Relaxed structures: Hf3Ti2Se10

In Hf3Ti2Se10, one Se atom in 30 (site 3 of 5) was replaced by N, Cl or I. All runs used one cell of 45 atoms, in which the atoms and the lattice relaxed.

Hf3Ti2Se10 (P-3m1), relaxed in r2SCAN+D3(BJ):
{"group": "P-3m1", "cell": {"a": 3.676, "c": 30.646}, "sites": [["Hf", "1b", 0, 0, 0.5], ["Hf", "2c", 0, 0, 0.1021], ["Se", "2d", "1/3", "2/3", 0.0503], ["Se", "2d", "1/3", "2/3", 0.2533], ["Se", "2d", "1/3", "2/3", 0.4481], ["Se", "2d", "1/3", "2/3", 0.6512], ["Se", "2d", "1/3", "2/3", 0.846], ["Ti", "2c", 0, 0, 0.3011]]}

Hf3Ti2Se10 (P-3m1), relaxed in rVV10:
{"group": "P-3m1", "cell": {"a": 3.719, "c": 30.655}, "sites": [["Hf", "1b", 0, 0, 0.5], ["Hf", "2c", 0, 0, 0.102], ["Se", "2d", "1/3", "2/3", 0.0492], ["Se", "2d", "1/3", "2/3", 0.2524], ["Se", "2d", "1/3", "2/3", 0.4471], ["Se", "2d", "1/3", "2/3", 0.6502], ["Se", "2d", "1/3", "2/3", 0.8451], ["Ti", "2c", 0, 0, 0.3011]]}

N substituting for Se (site 3 of 5) in Hf3Ti2Se10 (P-3m1), 1 in 30, relaxed in r2SCAN+D3(BJ):
{"group": "P31m", "cell": {"a": 6.331, "c": 30.457}, "sites": [["Hf", "3c", 0, 0.6667, 0.4996], ["Hf", "3c", 0, 0.6667, 0.8994], ["Hf", "3c", 0, 0.6986, 0.1063], ["N", "1a", 0, 0, 0.1294], ["Se", "1a", 0, 0, 0.3482], ["Se", "1a", 0, 0, 0.5521], ["Se", "1a", 0, 0, 0.7478], ["Se", "1a", 0, 0, 0.9518], ["Se", "2b", "1/3", "2/3", 0.1563], ["Se", "2b", "1/3", "2/3", 0.3482], ["Se", "2b", "1/3", "2/3", 0.5521], ["Se", "2b", "1/3", "2/3", 0.7478], ["Se", "2b", "1/3", "2/3", 0.9515], ["Se", "3c", 0, 0.3329, 0.2516], ["Se", "3c", 0, 0.3333, 0.8466], ["Se", "3c", 0, 0.3333, 0.4472], ["Se", "3c", 0, 0.3333, 0.6512], ["Se", "3c", 0, 0.3497, 0.0515], ["Ti", "3c", 0, 0.6665, 0.2997], ["Ti", "3c", 0, "2/3", 0.6996]]}

N substituting for Se (site 3 of 5) in Hf3Ti2Se10 (P-3m1), 1 in 30, relaxed in rVV10:
{"group": "P31m", "cell": {"a": 6.407, "c": 30.534}, "sites": [["Hf", "3c", 0, 0.6667, 0.4996], ["Hf", "3c", 0, 0.6667, 0.8996], ["Hf", "3c", 0, 0.6989, 0.1063], ["N", "1a", 0, 0, 0.1296], ["Se", "1a", 0, 0, 0.3489], ["Se", "1a", 0, 0, 0.553], ["Se", "1a", 0, 0, 0.7487], ["Se", "1a", 0, 0, 0.9529], ["Se", "2b", "1/3", "2/3", 0.157], ["Se", "2b", "1/3", "2/3", 0.349], ["Se", "2b", "1/3", "2/3", 0.553], ["Se", "2b", "1/3", "2/3", 0.7487], ["Se", "2b", "1/3", "2/3", 0.9526], ["Se", "3c", 0, 0.3329, 0.2507], ["Se", "3c", 0, 0.3333, 0.846], ["Se", "3c", 0, 0.3333, 0.4463], ["Se", "3c", 0, 0.3333, 0.6504], ["Se", "3c", 0, 0.3496, 0.0505], ["Ti", "3c", 0, 0.6665, 0.2996], ["Ti", "3c", 0, 0.6667, 0.6997]]}

Cl substituting for Se (site 3 of 5) in Hf3Ti2Se10 (P-3m1), 1 in 30, relaxed in r2SCAN+D3(BJ):
{"group": "P31m", "cell": {"a": 6.349, "c": 30.667}, "sites": [["Cl", "1a", 0, 0, 0.15], ["Hf", "3c", 0, 0.6514, 0.1014], ["Hf", "3c", 0, 0.6666, 0.8979], ["Hf", "3c", 0, "2/3", 0.5001], ["Se", "1a", 0, 0, 0.349], ["Se", "1a", 0, 0, 0.5521], ["Se", "1a", 0, 0, 0.7469], ["Se", "1a", 0, 0, 0.9499], ["Se", "2b", "1/3", "2/3", 0.1551], ["Se", "2b", "1/3", "2/3", 0.349], ["Se", "2b", "1/3", "2/3", 0.5521], ["Se", "2b", "1/3", "2/3", 0.7469], ["Se", "2b", "1/3", "2/3", 0.95], ["Se", "3c", 0, 0.3274, 0.0502], ["Se", "3c", 0, 0.3329, 0.2532], ["Se", "3c", 0, 0.3333, 0.8461], ["Se", "3c", 0, 0.3333, 0.6512], ["Se", "3c", 0, 0.3333, 0.4481], ["Ti", "3c", 0, 0.6666, 0.3014], ["Ti", "3c", 0, 0.6667, 0.699]]}

Cl substituting for Se (site 3 of 5) in Hf3Ti2Se10 (P-3m1), 1 in 30, relaxed in rVV10:
{"group": "P31m", "cell": {"a": 6.422, "c": 30.757}, "sites": [["Cl", "1a", 0, 0, 0.1504], ["Hf", "3c", 0, 0.6503, 0.1013], ["Hf", "3c", 0, 0.6666, 0.8981], ["Hf", "3c", 0, 0.6667, 0.5001], ["Se", "1a", 0, 0, 0.3498], ["Se", "1a", 0, 0, 0.5529], ["Se", "1a", 0, 0, 0.7479], ["Se", "1a", 0, 0, 0.951], ["Se", "2b", "1/3", "2/3", 0.156], ["Se", "2b", "1/3", "2/3", 0.3498], ["Se", "2b", "1/3", "2/3", 0.5529], ["Se", "2b", "1/3", "2/3", 0.7479], ["Se", "2b", "1/3", "2/3", 0.9511], ["Se", "3c", 0, 0.327, 0.0492], ["Se", "3c", 0, 0.3329, 0.2523], ["Se", "3c", 0, 0.3333, 0.8454], ["Se", "3c", 0, 0.3333, 0.6504], ["Se", "3c", 0, 0.3333, 0.4472], ["Ti", "3c", 0, 0.6665, 0.3013], ["Ti", "3c", 0, 0.6667, 0.699]]}

I substituting for Se (site 3 of 5) in Hf3Ti2Se10 (P-3m1), 1 in 30, relaxed in r2SCAN+D3(BJ):
{"group": "P31m", "cell": {"a": 6.371, "c": 30.858}, "sites": [["Hf", "3c", 0, 0.6494, 0.0976], ["Hf", "3c", 0, 0.6666, 0.896], ["Hf", "3c", 0, "2/3", 0.5015], ["I", "1a", 0, 0, 0.16], ["Se", "1a", 0, 0, 0.3514], ["Se", "1a", 0, 0, 0.5529], ["Se", "1a", 0, 0, 0.7462], ["Se", "1a", 0, 0, 0.9476], ["Se", "2b", "1/3", "2/3", 0.1508], ["Se", "2b", "1/3", "2/3", 0.3515], ["Se", "2b", "1/3", "2/3", 0.5529], ["Se", "2b", "1/3", "2/3", 0.7462], ["Se", "2b", "1/3", "2/3", 0.9477], ["Se", "3c", 0, 0.3249, 0.0471], ["Se", "3c", 0, 0.3333, 0.45], ["Se", "3c", 0, 0.3333, 0.6514], ["Se", "3c", 0, 0.3333, 0.8448], ["Se", "3c", 0, 0.3352, 0.2565], ["Ti", "3c", 0, 0.6667, 0.6987], ["Ti", "3c", 0, 0.667, 0.3043]]}

I substituting for Se (site 3 of 5) in Hf3Ti2Se10 (P-3m1), 1 in 30, relaxed in rVV10:
{"group": "P31m", "cell": {"a": 6.446, "c": 30.928}, "sites": [["Hf", "3c", 0, 0.6482, 0.0975], ["Hf", "3c", 0, 0.6666, 0.8962], ["Hf", "3c", 0, "2/3", 0.5014], ["I", "1a", 0, 0, 0.1607], ["Se", "1a", 0, 0, 0.3521], ["Se", "1a", 0, 0, 0.5538], ["Se", "1a", 0, 0, 0.7471], ["Se", "1a", 0, 0, 0.9486], ["Se", "2b", "1/3", "2/3", 0.1518], ["Se", "2b", "1/3", "2/3", 0.3522], ["Se", "2b", "1/3", "2/3", 0.5538], ["Se", "2b", "1/3", "2/3", 0.7471], ["Se", "2b", "1/3", "2/3", 0.9488], ["Se", "3c", 0, 0.3244, 0.0462], ["Se", "3c", 0, 0.3333, 0.449], ["Se", "3c", 0, 0.3333, 0.6506], ["Se", "3c", 0, 0.3333, 0.844], ["Se", "3c", 0, 0.3357, 0.2556], ["Ti", "3c", 0, 0.6667, 0.6988], ["Ti", "3c", 0, 0.667, 0.3042]]}
